Relaxed structures: Ta3W4Mo

Films of Ta3W4Mo with (110) faces were cut to different thicknesses. Each has the bulk's composition, and bare surfaces. The in-plane lattice was held at the bulk's, and all atoms relaxed.

Ta3W4Mo (P4/mmm), relaxed in PBEsol:
{"group": "P4/mmm", "cell": {"a": 3.19, "c": 12.788}, "sites": [["Mo", "1b", 0, 0, 0.5], ["Ta", "1a", 0, 0, 0], ["Ta", "2g", 0, 0, 0.2516], ["W", "2h", 0.5, 0.5, 0.1267], ["W", "2h", 0.5, 0.5, 0.3794]]}

The (110) surface of Ta3W4Mo (P4/mmm), 4.5 Å film, relaxed in r2SCAN:
16
Lattice="12.8508 0 0 0 4.5356 0 0 0 15.2556" pbc="T T F"
Ta 3.222 2.268 6.528
Ta 9.629 2.268 6.528
W 1.629 0 6.578
W 4.877 0 6.628
W 7.973 0 6.628
W 11.222 0 6.578
Ta 0 2.268 6.559
Mo 6.425 2.268 6.595
W 4.877 2.268 8.628
W 7.973 2.268 8.628
Ta 0 0 8.696
Ta 3.222 0 8.727
Mo 6.425 0 8.661
Ta 9.629 0 8.727
W 1.629 2.268 8.677
W 11.222 2.268 8.677

The (110) surface of Ta3W4Mo (P4/mmm), 4.5 Å film, relaxed in PBEsol:
16
Lattice="12.788 0 0 0 4.5108 0 0 0 15.2556" pbc="T T F"
Ta 3.206 2.255 6.527
Ta 9.582 2.255 6.527
W 1.622 0 6.595
W 4.851 0 6.637
W 7.937 0 6.637
W 11.166 0 6.595
Ta 0 2.255 6.56
Mo 6.394 2.255 6.6
W 4.851 2.255 8.619
W 7.937 2.255 8.619
Ta 0 0 8.695
Ta 3.206 0 8.729
Mo 6.394 0 8.655
Ta 9.582 0 8.729
W 1.622 2.255 8.66
W 11.166 2.255 8.66

The (110) surface of Ta3W4Mo (P4/mmm), 6.8 Å film, relaxed in r2SCAN:
24
Lattice="12.8508 0 0 0 4.5356 0 0 0 17.5112" pbc="T T F"
W 1.616 0 6.517
W 11.235 0 6.517
Ta 0 2.268 6.503
Ta 3.216 2.268 6.497
Ta 9.634 2.268 6.497
W 4.88 0 6.581
W 7.97 0 6.581
Mo 6.425 2.268 6.605
Ta 0 0 8.756
Ta 3.22 0 8.756
Mo 6.425 0 8.756
Ta 9.631 0 8.756
W 1.627 2.268 8.756
W 4.858 2.268 8.756
W 7.992 2.268 8.756
W 11.224 2.268 8.756
W 4.88 0 10.931
W 7.97 0 10.931
Mo 6.425 2.268 10.906
W 1.616 0 10.994
W 11.235 0 10.994
Ta 0 2.268 11.009
Ta 3.216 2.268 11.014
Ta 9.634 2.268 11.014

The (110) surface of Ta3W4Mo (P4/mmm), 6.8 Å film, relaxed in PBEsol:
24
Lattice="12.788 0 0 0 4.5108 0 0 0 17.5112" pbc="T T F"
W 1.606 0 6.536
W 11.182 0 6.536
Ta 0 2.255 6.514
Ta 3.201 2.255 6.509
Ta 9.587 2.255 6.509
W 4.856 0 6.595
W 7.932 0 6.595
Mo 6.394 2.255 6.626
Ta 0 0 8.756
Ta 3.204 0 8.756
Mo 6.394 0 8.756
Ta 9.584 0 8.756
W 1.618 2.255 8.756
W 4.83 2.255 8.756
W 7.959 2.255 8.756
W 11.17 2.255 8.756
W 4.856 0 10.916
W 7.932 0 10.916
Mo 6.394 2.255 10.885
W 1.606 0 10.975
W 11.182 0 10.975
Ta 0 2.255 10.997
Ta 3.201 2.255 11.002
Ta 9.587 2.255 11.002

The (110) surface of Ta3W4Mo (P4/mmm), 9.0 Å film, relaxed in r2SCAN:
32
Lattice="12.8508 0 0 0 4.5356 0 0 0 19.7668" pbc="T T F"
W 1.63 0 6.516
W 11.221 0 6.516
Ta 0 2.268 6.507
Ta 3.233 2.268 6.504
Ta 9.618 2.268 6.504
W 4.886 0 6.591
W 7.965 0 6.591
Mo 6.425 2.268 6.599
Ta 0 0 8.734
Ta 3.221 0 8.744
Ta 9.63 0 8.744
W 1.621 2.268 8.733
W 4.862 2.268 8.745
W 7.988 2.268 8.745
W 11.23 2.268 8.733
Mo 6.425 0 8.755
W 1.621 0 11.033
W 4.862 0 11.022
W 7.988 0 11.022
W 11.23 0 11.033
Ta 0 2.268 11.033
Ta 3.221 2.268 11.023
Mo 6.425 2.268 11.012
Ta 9.63 2.268 11.023
Mo 6.425 0 13.168
W 4.886 2.268 13.175
W 7.965 2.268 13.175
Ta 0 0 13.26
Ta 3.233 0 13.262
Ta 9.618 0 13.262
W 1.63 2.268 13.251
W 11.221 2.268 13.251

The (110) surface of Ta3W4Mo (P4/mmm), 9.0 Å film, relaxed in PBEsol:
32
Lattice="12.788 0 0 0 4.5108 0 0 0 19.7668" pbc="T T F"
W 1.622 0 6.543
W 11.167 0 6.543
Ta 0 2.255 6.522
Ta 3.219 2.255 6.523
Ta 9.569 2.255 6.523
W 4.861 0 6.613
W 7.927 0 6.613
Mo 6.394 2.255 6.627
Ta 0 0 8.74
W 1.613 2.255 8.739
W 11.175 2.255 8.739
Ta 3.205 0 8.751
Mo 6.394 0 8.765
Ta 9.583 0 8.751
W 4.835 2.255 8.754
W 7.953 2.255 8.754
W 1.613 0 11.027
W 4.835 0 11.012
W 7.953 0 11.012
W 11.175 0 11.027
Ta 0 2.255 11.026
Ta 3.205 2.255 11.016
Mo 6.394 2.255 11.002
Ta 9.583 2.255 11.016
Mo 6.394 0 13.14
Ta 0 0 13.244
Ta 3.219 0 13.244
Ta 9.569 0 13.244
W 1.622 2.255 13.224
W 4.861 2.255 13.154
W 7.927 2.255 13.154
W 11.167 2.255 13.224

The (110) surface of Ta3W4Mo (P4/mmm), 11.3 Å film, relaxed in r2SCAN:
40
Lattice="12.8508 0 0 0 4.5356 0 0 0 22.0223" pbc="T T F"
W 1.631 0 6.493
W 11.22 0 6.493
Ta 0 2.268 6.485
Ta 3.229 2.268 6.494
Ta 9.622 2.268 6.494
W 4.886 0 6.585
W 7.964 0 6.585
Mo 6.425 2.268 6.596
Ta 0 0 8.723
Ta 3.222 0 8.74
Ta 9.629 0 8.74
W 1.624 2.268 8.719
W 4.866 2.268 8.746
W 7.985 2.268 8.746
W 11.227 2.268 8.719
Mo 6.425 0 8.764
W 1.618 0 11.011
W 4.866 0 11.011
W 7.984 0 11.011
W 11.233 0 11.011
Ta 0 2.268 11.011
Ta 3.22 2.268 11.011
Mo 6.425 2.268 11.011
Ta 9.631 2.268 11.011
Ta 0 0 13.3
Ta 3.222 0 13.282
Mo 6.425 0 13.258
Ta 9.629 0 13.282
W 1.624 2.268 13.304
W 4.866 2.268 13.277
W 7.985 2.268 13.277
W 11.227 2.268 13.304
W 4.886 0 15.437
W 7.964 0 15.437
Mo 6.425 2.268 15.426
W 1.631 0 15.529
W 11.22 0 15.529
Ta 0 2.268 15.538
Ta 3.229 2.268 15.529
Ta 9.622 2.268 15.529

The (110) surface of Ta3W4Mo (P4/mmm), 11.3 Å film, relaxed in PBEsol:
40
Lattice="12.788 0 0 0 4.5108 0 0 0 22.0223" pbc="T T F"
W 1.62 0 6.526
W 11.168 0 6.526
Ta 0 2.255 6.506
Ta 3.214 2.255 6.521
Ta 9.574 2.255 6.521
W 4.861 0 6.613
W 7.927 0 6.613
Mo 6.394 2.255 6.637
Ta 0 0 8.735
W 1.615 2.255 8.732
W 11.173 2.255 8.732
Ta 3.206 0 8.755
Mo 6.394 0 8.782
Ta 9.582 0 8.755
W 4.838 2.255 8.762
W 7.95 2.255 8.762
W 1.61 0 11.011
W 4.841 0 11.011
W 7.947 0 11.011
W 11.178 0 11.011
Ta 0 2.255 11.011
Ta 3.206 2.255 11.011
Mo 6.394 2.255 11.011
Ta 9.583 2.255 11.011
Mo 6.394 0 13.241
Ta 0 0 13.287
Ta 3.206 0 13.268
Ta 9.582 0 13.268
W 1.615 2.255 13.291
W 4.838 2.255 13.26
W 7.95 2.255 13.26
W 11.173 2.255 13.291
W 4.861 0 15.41
W 7.927 0 15.41
Mo 6.394 2.255 15.386
W 1.62 0 15.496
W 11.168 0 15.496
Ta 0 2.255 15.516
Ta 3.214 2.255 15.501
Ta 9.574 2.255 15.501
